Relaxed structures: NaAgNb2O6

In NaAgNb2O6 at 2 GPa, every Nb atom was replaced by Ta or Bi. Each began in the structure of NaAgNb2O6, and the atoms and the lattice relaxed at 2 GPa within its symmetry.

NaAgTa2O6 (R3), at 2 GPa, relaxed in PBEsol (VASP):
{"group": "R3", "cell": {"a": 5.474, "c": 13.643}, "sites": [["Ag", "3a", 0, 0, 0.7444], ["Na", "3a", 0, 0, 0.2452], ["O", "9b", 0.098, 0.3335, 0.0774], ["O", "9b", 0.0992, 0.7657, 0.5775], ["Ta", "3a", 0, 0, 0.4952], ["Ta", "3a", 0, 0, 0.994]]}

NaAgBi2O6 (R3), at 2 GPa, relaxed in PBEsol (VASP):
{"group": "R3", "cell": {"a": 5.698, "c": 14.182}, "sites": [["Ag", "3a", 0, 0, 0.7561], ["Bi", "3a", 0, 0, 0.4982], ["Bi", "3a", 0, 0, 0.9941], ["Na", "3a", 0, 0, 0.2706], ["O", "9b", 0.0565, 0.3489, 0.0702], ["O", "9b", 0.0585, 0.7141, 0.5714]]}
